Relaxed structures: Fe3Ga

In Fe3Ga, one Ga atom in 6 was replaced by Na or Sc. All runs used one cell of 24 atoms, in which the atoms and the lattice relaxed.

Fe3Ga (P63/mmc), spin-polarized, relaxed in HSE12:
{"group": "P6_3/mmc", "cell": {"a": 5.266, "c": 4.414}, "sites": [["Fe", "6h", 0.1637, 0.3275, 0.25], ["Ga", "2d", "1/3", "2/3", 0.75]]}

Na substituting for Ga in Fe3Ga (P63/mmc), 1 in 6, spin-polarized, relaxed in r2SCAN:
{"group": "R32", "cell": {"a": 9.05, "c": 12.704}, "sites": [["Fe", "9d", 0, 0.505, 0], ["Fe", "9e", 0, 0.8299, 0.5], ["Fe", "18f", 0.0035, 0.8234, 0.1693], ["Fe", "18f", 0.0062, 0.5132, 0.3324], ["Ga", "6c", 0, 0, 0.3324], ["Ga", "9e", 0, 0.3378, 0.5], ["Na", "3a", 0, 0, 0]]}

Na substituting for Ga in Fe3Ga (P63/mmc), 1 in 6, spin-polarized, relaxed in PBEsol:
{"group": "R32", "cell": {"a": 8.915, "c": 12.398}, "sites": [["Fe", "9d", 0, 0.831, 0], ["Fe", "9e", 0, 0.5048, 0.5], ["Fe", "18f", 0.0028, 0.8223, 0.6685], ["Fe", "18f", 0.0065, 0.5129, 0.8325], ["Ga", "6c", 0, 0, 0.1683], ["Ga", "9d", 0, 0.3367, 0], ["Na", "3b", 0, 0, 0.5]]}

Na substituting for Ga in Fe3Ga (P63/mmc), 1 in 6, spin-polarized, relaxed in HSE06:
{"group": "R32", "cell": {"a": 9.147, "c": 13.293}, "sites": [["Fe", "9d", 0, 0.5062, 0], ["Fe", "9e", 0, 0.833, 0.5], ["Fe", "18f", 0.0032, 0.8261, 0.1709], ["Fe", "18f", 0.0048, 0.5051, 0.3309], ["Ga", "6c", 0, 0, 0.3342], ["Ga", "9e", 0, 0.3385, 0.5], ["Na", "3a", 0, 0, 0]]}

Na substituting for Ga in Fe3Ga (P63/mmc), 1 in 6, spin-polarized, relaxed in HSE12:
{"group": "R32", "cell": {"a": 9.187, "c": 13.362}, "sites": [["Fe", "9d", 0, 0.8349, 0], ["Fe", "9e", 0, 0.5059, 0.5], ["Fe", "18f", 0.0033, 0.8261, 0.6717], ["Fe", "18f", 0.0041, 0.5035, 0.8302], ["Ga", "6c", 0, 0, 0.1654], ["Ga", "9d", 0, 0.3395, 0], ["Na", "3b", 0, 0, 0.5]]}

Sc substituting for Ga in Fe3Ga (P63/mmc), 1 in 6, spin-polarized, relaxed in r2SCAN:
{"group": "R32", "cell": {"a": 9.054, "c": 12.766}, "sites": [["Fe", "9d", 0, 0.5003, 0], ["Fe", "9e", 0, 0.8284, 0.5], ["Fe", "18f", 0.0044, 0.8235, 0.1707], ["Fe", "18f", 0.0069, 0.5154, 0.3319], ["Ga", "6c", 0, 0, 0.3341], ["Ga", "9e", 0, 0.3387, 0.5], ["Sc", "3a", 0, 0, 0]]}

Sc substituting for Ga in Fe3Ga (P63/mmc), 1 in 6, spin-polarized, relaxed in PBEsol:
{"group": "R32", "cell": {"a": 8.891, "c": 12.473}, "sites": [["Fe", "9d", 0, 0.5026, 0], ["Fe", "9e", 0, 0.8297, 0.5], ["Fe", "18f", 0.0022, 0.8239, 0.1712], ["Fe", "18f", 0.0066, 0.5131, 0.3319], ["Ga", "6c", 0, 0, 0.3341], ["Ga", "9e", 0, 0.3368, 0.5], ["Sc", "3a", 0, 0, 0]]}

Sc substituting for Ga in Fe3Ga (P63/mmc), 1 in 6, spin-polarized, relaxed in HSE06:
{"group": "R32", "cell": {"a": 9.253, "c": 13.037}, "sites": [["Fe", "9d", 0, 0.4868, 0], ["Fe", "9e", 0, 0.817, 0.5], ["Fe", "18f", 0.002, 0.8317, 0.1734], ["Fe", "18f", 0.0105, 0.5222, 0.3317], ["Ga", "6c", 0, 0, 0.3406], ["Ga", "9e", 0, 0.3408, 0.5], ["Sc", "3a", 0, 0, 0]]}

Sc substituting for Ga in Fe3Ga (P63/mmc), 1 in 6, spin-polarized, relaxed in HSE12:
{"group": "R32", "cell": {"a": 9.219, "c": 13.389}, "sites": [["Fe", "9d", 0, 0.5046, 0], ["Fe", "9e", 0, 0.8333, 0.5], ["Fe", "18f", 0.0024, 0.8272, 0.1709], ["Fe", "18f", 0.006, 0.5063, 0.3305], ["Ga", "6c", 0, 0, 0.3335], ["Ga", "9e", 0, 0.3378, 0.5], ["Sc", "3a", 0, 0, 0]]}
